Relaxed structures: TiPtSi

One point defect at a time was put into TiPtSi: Pt vacancy; Ti-on-Pt antisite; Li interstitial. The perfect cell has 24 atoms. Its lattice was held, and the atoms relaxed.

A neutral Pt vacancy in TiPtSi (F-43m), 24-atom cell, relaxed in PBE (GPAW):
{"group": "F-43m", "cell": {"a": 11.803}, "sites": [["Pt", "4c", 0.25, 0.25, 0.25], ["Pt", "24f", 0, 0, 0.2482], ["Si", "16e", 0.1231, 0.1231, 0.1231], ["Si", "16e", 0.1247, 0.1247, 0.6247], ["Ti", "16e", 0.1262, 0.1262, 0.3738], ["Ti", "16e", 0.1387, 0.1387, 0.8613]]}

A neutral Ti-on-Pt antisite in TiPtSi (F-43m), 24-atom cell, spin-polarized, relaxed in PBE (GPAW):
{"group": "F-43m", "cell": {"a": 11.803}, "sites": [["Pt", "4c", 0.25, 0.25, 0.25], ["Pt", "24f", 0, 0, 0.2496], ["Si", "16e", 0.1252, 0.1252, 0.6252], ["Si", "16e", 0.1258, 0.1258, 0.1258], ["Ti", "4d", 0.25, 0.25, 0.75], ["Ti", "16e", 0.1241, 0.1241, 0.8759], ["Ti", "16e", 0.1248, 0.1248, 0.3752]]}

A neutral Li interstitial in TiPtSi (F-43m), 24-atom cell, spin-polarized, relaxed in PBE (GPAW):
{"group": "F-43m", "cell": {"a": 11.803}, "sites": [["Li", "4a", 0, 0, 0], ["Pt", "4c", 0.25, 0.25, 0.25], ["Pt", "4d", 0.25, 0.25, 0.75], ["Pt", "24f", 0, 0, 0.2484], ["Si", "16e", 0.124, 0.124, 0.624], ["Si", "16e", 0.127, 0.127, 0.127], ["Ti", "16e", 0.1246, 0.1246, 0.3754], ["Ti", "16e", 0.1283, 0.1283, 0.8717]]}
